Relaxed structures: Ta4Ir5Zn

One point defect at a time was put into Ta4Ir5Zn: Zn vacancy; Zn-on-Ta antisite (site 2 of 2); Ir-on-Ta antisite (site 2 of 2). The perfect cell has 40 atoms. Its lattice was held, and the atoms relaxed.

Ta4Ir5Zn (P4/mmm), relaxed in PBEsol:
{"group": "P4/mmm", "cell": {"a": 2.881, "c": 18.336}, "sites": [["Ir", "1c", 0.5, 0.5, 0], ["Ir", "2h", 0.5, 0.5, 0.2067], ["Ir", "2h", 0.5, 0.5, 0.409], ["Ta", "2g", 0, 0, 0.1033], ["Ta", "2g", 0, 0, 0.3107], ["Zn", "1b", 0, 0, 0.5]]}

A neutral Zn vacancy in Ta4Ir5Zn (P4/mmm), 40-atom cell, relaxed in r2SCAN:
{"group": "I4/mmm", "cell": {"a": 5.802, "c": 36.66}, "sites": [["Ir", "8f", 0.25, 0.25, 0.25], ["Ir", "16m", 0.2445, 0.2445, 0.0441], ["Ir", "16m", 0.2481, 0.2481, 0.3548], ["Ta", "4e", 0, 0, 0.0935], ["Ta", "4e", 0, 0, 0.1974], ["Ta", "4e", 0, 0, 0.302], ["Ta", "4e", 0, 0, 0.4104], ["Ta", "8g", 0, 0.5, 0.0941], ["Ta", "8g", 0, 0.5, 0.1978], ["Zn", "2b", 0, 0, 0.5], ["Zn", "4c", 0, 0.5, 0]]}

A neutral Zn vacancy in Ta4Ir5Zn (P4/mmm), 40-atom cell, relaxed in PBEsol:
{"group": "I4/mmm", "cell": {"a": 5.761, "c": 36.672}, "sites": [["Ir", "8f", 0.25, 0.25, 0.25], ["Ir", "16m", 0.244, 0.244, 0.0438], ["Ir", "16m", 0.2481, 0.2481, 0.3546], ["Ta", "4e", 0, 0, 0.094], ["Ta", "4e", 0, 0, 0.1975], ["Ta", "4e", 0, 0, 0.3019], ["Ta", "4e", 0, 0, 0.4098], ["Ta", "8g", 0, 0.5, 0.0941], ["Ta", "8g", 0, 0.5, 0.1979], ["Zn", "2b", 0, 0, 0.5], ["Zn", "4c", 0, 0.5, 0]]}

A neutral Zn-on-Ta antisite (site 2 of 2) in Ta4Ir5Zn (P4/mmm), 40-atom cell, relaxed in r2SCAN:
{"group": "I4mm", "cell": {"a": 5.802, "c": 36.66}, "sites": [["Ir", "8c", 0.2461, 0.2461, 0.2024], ["Ir", "8c", 0.2466, 0.2466, 0.1055], ["Ir", "8c", 0.2495, 0.2495, 0.5006], ["Ir", "8c", 0.2498, 0.2498, 0.795], ["Ir", "8c", 0.2499, 0.2499, 0.8967], ["Ta", "2a", 0, 0, 0.0517], ["Ta", "2a", 0, 0, 0.345], ["Ta", "2a", 0, 0, 0.4483], ["Ta", "2a", 0, 0, 0.5542], ["Ta", "2a", 0, 0, 0.6557], ["Ta", "2a", 0, 0, 0.8441], ["Ta", "2a", 0, 0, 0.9489], ["Ta", "4b", 0, 0.5, 0.0523], ["Ta", "4b", 0, 0.5, 0.1559], ["Ta", "4b", 0, 0.5, 0.3439], ["Ta", "4b", 0, 0.5, 0.4486], ["Zn", "2a", 0, 0, 0.1546], ["Zn", "2a", 0, 0, 0.2497], ["Zn", "2a", 0, 0, 0.7475], ["Zn", "4b", 0, 0.5, 0.2492]]}

A neutral Zn-on-Ta antisite (site 2 of 2) in Ta4Ir5Zn (P4/mmm), 40-atom cell, relaxed in PBEsol:
{"group": "I4mm", "cell": {"a": 5.761, "c": 36.672}, "sites": [["Ir", "8c", 0.2461, 0.2461, 0.2025], ["Ir", "8c", 0.2464, 0.2464, 0.105], ["Ir", "8c", 0.2494, 0.2494, 0.5006], ["Ir", "8c", 0.2496, 0.2496, 0.7951], ["Ir", "8c", 0.2499, 0.2499, 0.8969], ["Ta", "2a", 0, 0, 0.0515], ["Ta", "2a", 0, 0, 0.3451], ["Ta", "2a", 0, 0, 0.4485], ["Ta", "2a", 0, 0, 0.5541], ["Ta", "2a", 0, 0, 0.6554], ["Ta", "2a", 0, 0, 0.8445], ["Ta", "2a", 0, 0, 0.949], ["Ta", "4b", 0, 0.5, 0.0522], ["Ta", "4b", 0, 0.5, 0.1557], ["Ta", "4b", 0, 0.5, 0.3442], ["Ta", "4b", 0, 0.5, 0.4487], ["Zn", "2a", 0, 0, 0.1545], ["Zn", "2a", 0, 0, 0.2497], ["Zn", "2a", 0, 0, 0.7476], ["Zn", "4b", 0, 0.5, 0.2492]]}

A neutral Ir-on-Ta antisite (site 2 of 2) in Ta4Ir5Zn (P4/mmm), 40-atom cell, relaxed in r2SCAN:
{"group": "I4mm", "cell": {"a": 5.802, "c": 36.66}, "sites": [["Ir", "2a", 0, 0, 0.1559], ["Ir", "8c", 0.2451, 0.2451, 0.104], ["Ir", "8c", 0.2481, 0.2481, 0.2042], ["Ir", "8c", 0.249, 0.249, 0.4999], ["Ir", "8c", 0.2493, 0.2493, 0.7954], ["Ir", "8c", 0.2499, 0.2499, 0.3966], ["Ta", "2a", 0, 0, 0.0501], ["Ta", "2a", 0, 0, 0.3441], ["Ta", "2a", 0, 0, 0.4481], ["Ta", "2a", 0, 0, 0.5527], ["Ta", "2a", 0, 0, 0.6551], ["Ta", "2a", 0, 0, 0.8448], ["Ta", "2a", 0, 0, 0.9485], ["Ta", "4b", 0, 0.5, 0.0524], ["Ta", "4b", 0, 0.5, 0.1561], ["Ta", "4b", 0, 0.5, 0.3441], ["Ta", "4b", 0, 0.5, 0.4483], ["Zn", "2a", 0, 0, 0.2503], ["Zn", "2a", 0, 0, 0.749], ["Zn", "4b", 0, 0.5, 0.2498]]}

A neutral Ir-on-Ta antisite (site 2 of 2) in Ta4Ir5Zn (P4/mmm), 40-atom cell, relaxed in PBEsol:
{"group": "I4mm", "cell": {"a": 5.761, "c": 36.672}, "sites": [["Ir", "2a", 0, 0, 0.1558], ["Ir", "8c", 0.2447, 0.2447, 0.1038], ["Ir", "8c", 0.2482, 0.2482, 0.2041], ["Ir", "8c", 0.2489, 0.2489, 0.4999], ["Ir", "8c", 0.2495, 0.2495, 0.7954], ["Ir", "8c", 0.2499, 0.2499, 0.3968], ["Ta", "2a", 0, 0, 0.05], ["Ta", "2a", 0, 0, 0.3444], ["Ta", "2a", 0, 0, 0.4482], ["Ta", "2a", 0, 0, 0.5527], ["Ta", "2a", 0, 0, 0.6548], ["Ta", "2a", 0, 0, 0.845], ["Ta", "2a", 0, 0, 0.9486], ["Ta", "4b", 0, 0.5, 0.0523], ["Ta", "4b", 0, 0.5, 0.1559], ["Ta", "4b", 0, 0.5, 0.3444], ["Ta", "4b", 0, 0.5, 0.4484], ["Zn", "2a", 0, 0, 0.2502], ["Zn", "2a", 0, 0, 0.7491], ["Zn", "4b", 0, 0.5, 0.2497]]}
